Crystal record: Ir4P4Te3S (R3)

Ir4P4Te3S was derived from IrPTe (P213) by replacing 25% of the Te by S in an ordered pattern.

We optimised the atoms and lattice with plane-wave HSE06 in our DFT code, keeping the symmetry. For comparison we relaxed it with r2SCAN (our DFT code) and the machine-learned potential PET-OMat-S.

Computing times, on virtual CPUs of a shared AMD EPYC server
Method | k-points | One run
HSE06 (our DFT code) | 4×4×4 | 86 s on 2 CPUs
r2SCAN (our DFT code) | 4×4×4 | 31 s on 1 CPU
r2SCAN+D3(BJ)-ATM (our DFT code) | 4×4×4 | 25 s on 1 CPU
TASK (GPAW) | 4×4×4 | not given
r2SCAN0 (our DFT code) | 3×3×3 | 62 s on 2 CPUs
PET-OMat-S | n/a | under 1 s on 1 CPU
One run is the wall time to compute the 12-atom cell from scratch, at fixed geometry with those k-points, plus any analysis of its bands, orbitals and charges, which differs between methods. Semilocal runs correct the energies, forces and stresses of r2SCAN0 (our DFT code) for a coarse k-mesh, and a single run's time leaves them out.

Spin-orbit coupling is left out of the properties listed below, though the crystal holds Ir and Te. The formation energy's elemental references include orthorhombic P and the S8 molecule.

The crystal is trigonal (R3). Its primitive cell in POSCAR format:
Ir4P4Te3S
1.0
5.9458 0.0293 0.0293
0.0293 5.9458 0.0293
0.0293 0.0293 5.9458
P S Te Ir
4 1 3 4
Direct
0.8582 0.8582 0.8582
0.6293 0.1328 0.3715
0.3715 0.6293 0.1328
0.1328 0.3715 0.6293
0.6381 0.6381 0.6381
0.8692 0.3691 0.1298
0.1298 0.8692 0.3691
0.3691 0.1298 0.8692
0.2692 0.2692 0.2692
0.2377 0.7289 0.7662
0.7662 0.2377 0.7289
0.7289 0.7662 0.2377

At 0 K, HSE06 finds no imaginary vibration at the zone centre. Its HSE06 energy of mixing from IrPTe and IrPS in the P213 structure is +67 meV/atom.

Property | Method and value
Band gap (eV) | HSE06 gives 1.66, r2SCAN gives 1.18
Formation energy (eV/atom) | HSE06 gives −0.700, r2SCAN gives −0.592, PET-OMat-S gives −0.519
Volume per atom (Å³) | HSE06 gives 17.52, r2SCAN gives 17.83, PET-OMat-S gives 18.02
Bulk modulus (GPa) | PET-OMat-S gives 162

In HSE06 the gap is indirect. r2SCAN0 typically makes a semiconductor's gap 0.7 eV too wide. The hybrid r2SCAN0 in our DFT code disagrees on the band gap, giving 2.52 eV. LDA in the program VASP disagrees on the band gap, giving 0.75 eV.